Relaxed structures: BaO2

A uniaxial stress strained BaO2 along [010]. Positive strain is tensile. The atoms and the rest of the lattice relaxed, so that the only stress is the imposed one.

BaO2 (Cmcm), relaxed in GAM (VASP) (doubtful: it relaxed to a cell whose proportions differ from the given one's by over 8%):
{"group": "Cmcm", "cell": {"a": 5.899, "b": 8.243, "c": 5.336}, "sites": [["Ba", "4c", 0, 0.179, 0.25], ["O", "8g", 0.1251, 0.1402, 0.75]]}

BaO2 (Cmcm), -1.2% uniaxial strain along [010], relaxed in PBEsol (our DFT code) (doubtful):
{"group": "Cmcm", "cell": {"a": 6.037, "b": 7.627, "c": 5.163}, "sites": [["Ba", "4c", 0, 0.1915, 0.25], ["O", "8g", 0.1221, 0.1428, 0.75]]}

BaO2 (Cmcm), -1.2% uniaxial strain along [010], relaxed in GAM (VASP) (doubtful: it relaxed to a cell whose proportions differ from the given one's by over 8%):
{"group": "Cmcm", "cell": {"a": 5.956, "b": 8.143, "c": 5.333}, "sites": [["Ba", "4c", 0, 0.1816, 0.25], ["O", "8g", 0.1239, 0.1411, 0.75]]}

BaO2 (Cmcm), -2.4% uniaxial strain along [010], relaxed in PBEsol (our DFT code) (doubtful):
{"group": "Cmcm", "cell": {"a": 6.077, "b": 7.534, "c": 5.162}, "sites": [["Ba", "4c", 0, 0.1941, 0.25], ["O", "8g", 0.1213, 0.144, 0.75]]}

BaO2 (Cmcm), -2.4% uniaxial strain along [010], relaxed in GAM (VASP):
{"group": "Cmcm", "cell": {"a": 6.009, "b": 8.044, "c": 5.33}, "sites": [["Ba", "4c", 0, 0.1842, 0.25], ["O", "8g", 0.1228, 0.142, 0.75]]}

BaO2 (Cmcm), -3.6% uniaxial strain along [010], relaxed in PBEsol (our DFT code) (doubtful):
{"group": "Cmcm", "cell": {"a": 6.116, "b": 7.442, "c": 5.161}, "sites": [["Ba", "4c", 0, 0.1966, 0.25], ["O", "8g", 0.1205, 0.1454, 0.75]]}

BaO2 (Cmcm), -3.6% uniaxial strain along [010], relaxed in GAM (VASP):
{"group": "Cmcm", "cell": {"a": 6.059, "b": 7.945, "c": 5.328}, "sites": [["Ba", "4c", 0, 0.1868, 0.25], ["O", "8g", 0.1217, 0.1431, 0.75]]}

BaO2 (Cmcm), -3.6% uniaxial strain along [010], other dimensions held, relaxed in PBEsol (our DFT code) (doubtful):
{"group": "Cmcm", "cell": {"a": 5.994, "b": 7.442, "c": 5.164}, "sites": [["Ba", "4c", 0, 0.1961, 0.25], ["O", "8g", 0.1225, 0.1438, 0.75]]}

BaO2 (Cmcm), -3.6% uniaxial strain along [010], other dimensions held, relaxed in GAM (VASP) (doubtful: it relaxed to a cell whose proportions differ from the given one's by over 8%):
{"group": "Cmcm", "cell": {"a": 5.899, "b": 7.945, "c": 5.337}, "sites": [["Ba", "4c", 0, 0.1853, 0.25], ["O", "8g", 0.1245, 0.1413, 0.75]]}
